Relaxed structures: TiTa7Al2C6

The amount of N in TiTa7Al2C6 was varied, by putting it in place of one C atom (site 2 of 6) in cells of 48 and 16 atoms. In each cell the atoms and the lattice relaxed.

TiTa7Al2C6 (P3m1), relaxed in PBEsol (Quantum ESPRESSO):
{"group": "P3m1", "cell": {"a": 3.102, "c": 24.002}, "sites": [["Al", "1b", "1/3", "2/3", 0.2474], ["Al", "1c", "2/3", "1/3", 0.7504], ["C", "1a", 0, 0, 0.001], ["C", "1a", 0, 0, 0.4993], ["C", "1b", "1/3", "2/3", 0.6077], ["C", "1b", "1/3", "2/3", 0.8933], ["C", "1c", "2/3", "1/3", 0.1105], ["C", "1c", "2/3", "1/3", 0.3907], ["Ta", "1a", 0, 0, 0.3412], ["Ta", "1a", 0, 0, 0.6573], ["Ta", "1a", 0, 0, 0.8428], ["Ta", "1b", "1/3", "2/3", 0.0567], ["Ta", "1b", "1/3", "2/3", 0.4438], ["Ta", "1c", "2/3", "1/3", 0.5546], ["Ta", "1c", "2/3", "1/3", 0.9469], ["Ti", "1a", 0, 0, 0.1563]]}

N substituting for C (site 2 of 6) in TiTa7Al2C6 (P3m1), 5.56% N, relaxed in r2SCAN (VASP):
{"group": "P31m", "cell": {"a": 5.402, "c": 24.141}, "sites": [["Al", "1a", 0, 0, 0.7522], ["Al", "2b", "1/3", "2/3", 0.7523], ["Al", "3c", 0, 0.665, 0.2494], ["C", "1a", 0, 0, 0.3922], ["C", "2b", "1/3", "2/3", 0.1067], ["C", "2b", "1/3", "2/3", 0.3923], ["C", "3c", 0, 0.3333, 0.5007], ["C", "3c", 0, 0.3335, 0.9995], ["C", "3c", 0, 0.6667, 0.8899], ["C", "3c", 0, 0.6667, 0.6092], ["N", "1a", 0, 0, 0.1058], ["Ta", "1a", 0, 0, 0.5563], ["Ta", "1a", 0, 0, 0.9446], ["Ta", "2b", "1/3", "2/3", 0.5564], ["Ta", "2b", "1/3", "2/3", 0.943], ["Ta", "3c", 0, 0.3326, 0.157], ["Ta", "3c", 0, 0.3333, 0.659], ["Ta", "3c", 0, 0.3334, 0.3425], ["Ta", "3c", 0, 0.6578, 0.0529], ["Ta", "3c", 0, 0.6666, 0.4452], ["Ti", "3c", 0, 0.3326, 0.8437]]}

N substituting for C (site 2 of 6) in TiTa7Al2C6 (P3m1), 5.56% N, relaxed in PBEsol (Quantum ESPRESSO):
{"group": "P31m", "cell": {"a": 5.37, "c": 24.006}, "sites": [["Al", "1a", 0, 0, 0.2473], ["Al", "2b", "1/3", "2/3", 0.2473], ["Al", "3c", 0, 0.335, 0.7506], ["C", "1a", 0, 0, 0.6077], ["C", "2b", "1/3", "2/3", 0.6077], ["C", "2b", "1/3", "2/3", 0.8935], ["C", "3c", 0, 0.3332, 0.1104], ["C", "3c", 0, 0.3333, 0.3906], ["C", "3c", 0, 0.6663, 0.0007], ["C", "3c", 0, 0.6667, 0.4992], ["N", "1a", 0, 0, 0.8941], ["Ta", "1a", 0, 0, 0.0558], ["Ta", "1a", 0, 0, 0.4437], ["Ta", "2b", "1/3", "2/3", 0.0568], ["Ta", "2b", "1/3", "2/3", 0.4437], ["Ta", "3c", 0, 0.3334, 0.5546], ["Ta", "3c", 0, 0.3393, 0.9472], ["Ta", "3c", 0, 0.6666, 0.6573], ["Ta", "3c", 0, "2/3", 0.341], ["Ta", "3c", 0, 0.6681, 0.8435], ["Ti", "3c", 0, 0.6671, 0.156]]}

N substituting for C (site 2 of 6) in TiTa7Al2C6 (P3m1), 16.7% N, relaxed in r2SCAN (VASP):
16
Lattice="3.1166 0 0 -1.5583 2.6991 0 0 0 24.0959" pbc="T T T"
Ta 0 1.799 1.33
C 1.558 0.9 2.646
Ti 0 0 3.745
Al 0 1.799 5.959
Ta 0 0 8.211
C 1.558 0.9 9.413
Ta 0 1.799 10.691
C 0 0 12.034
Ta 1.558 0.9 13.374
C 0 1.799 14.653
Ta 0 0 15.856
Al 1.558 0.9 18.105
Ta 0 0 20.315
N 0 1.799 21.551
Ta 1.558 0.9 22.847
C 0 0 24.087

N substituting for C (site 2 of 6) in TiTa7Al2C6 (P3m1), 16.7% N, relaxed in PBEsol (Quantum ESPRESSO):
16
Lattice="3.101 0 0 -1.5505 2.6856 0 0 0 23.9267" pbc="T T T"
Ta 0 1.79 1.325
C 1.551 0.895 2.626
Ti 0 0 3.712
Al 0 1.79 5.906
Ta 0 0 8.155
C 1.551 0.895 9.344
Ta 0 1.79 10.619
C 0 0 11.951
Ta 1.551 0.895 13.28
C 0 1.79 14.555
Ta 0 0 15.746
Al 1.551 0.895 17.985
Ta 0 0 20.2
N 0 1.79 21.39
Ta 1.551 0.895 22.666
C 0 0 23.919
